Monoclinic ScWN3 from first principles

The starting structure is a calculated one from the Open Quantum Materials Database.

VASP relaxed the cell in HSE06, with PBE PAW potentials (N, Sc_sv, W_sv), a 520 eV cutoff, Gaussian smearing of 0.02 eV, 25% exact exchange screened at 0.2 1/Å, Pulay mixing, and energies, forces and stresses corrected to twice the k-points along each axis by r2SCAN's change. A copy was also relaxed with r2SCAN (VASP) and the machine-learned potential MACE-MPA-0.

Computing times, on virtual CPUs of a shared Intel Xeon server
Method | k-points | One run
HSE06 (VASP) | 3×5×2 | 6.5 min on 12 CPUs
r2SCAN (VASP) | 6×8×4 | 4.5 min on 2 CPUs
TM (VASP) | 6×8×4 | 4 min on 2 CPUs
MACE-MPA-0 | n/a | under 1 s on 1 CPU
One run is the wall time to compute the 10-atom cell from scratch, at fixed geometry with those k-points, plus any analysis of its bands, orbitals and charges, which differs between methods. Semilocal runs correct the energies, forces and stresses of HSE06 (VASP) for a coarse k-mesh, and a single run's time leaves them out.

Spin-orbit coupling is left out of the properties listed below, though the crystal holds W. The HSE06 k-mesh is coarse, which can put its gap about 0.05 eV off.

The crystal is monoclinic (P21/m). Its primitive cell in POSCAR format:
ScWN3
1.0
5.318 0 -0.0204
0 3.4753 0
-2.4377 0 7.5178
N Sc W
6 2 2
Direct
0.2042 0.75 0.6073
0.7958 0.25 0.3927
0.6279 0.75 0.1124
0.3721 0.25 0.8876
0.7807 0.75 0.7591
0.2193 0.25 0.2409
0.0292 0.75 0.3275
0.9708 0.25 0.6725
0.4823 0.75 0.8174
0.5177 0.25 0.1826

Band gap (eV): HSE06 gives 2.63, r2SCAN gives 1.83
Formation energy (eV/atom): HSE06 gives −1.036, r2SCAN gives −1.175, MACE-MPA-0 gives −1.002
Volume per atom (Å³): HSE06 gives 13.88, r2SCAN gives 13.97, MACE-MPA-0 gives 13.82
Bulk modulus (GPa): MACE-MPA-0 gives 103
Harmonic-mean electron mass (m_e): r2SCAN gives 0.726

In HSE06 the gap is indirect; the conduction edge is mainly W d and Sc d. PBEsol in the program VASP disagrees on the bulk modulus, giving 140 GPa.

At 0 K, PBEsol in the program VASP finds no imaginary vibration at the zone centre.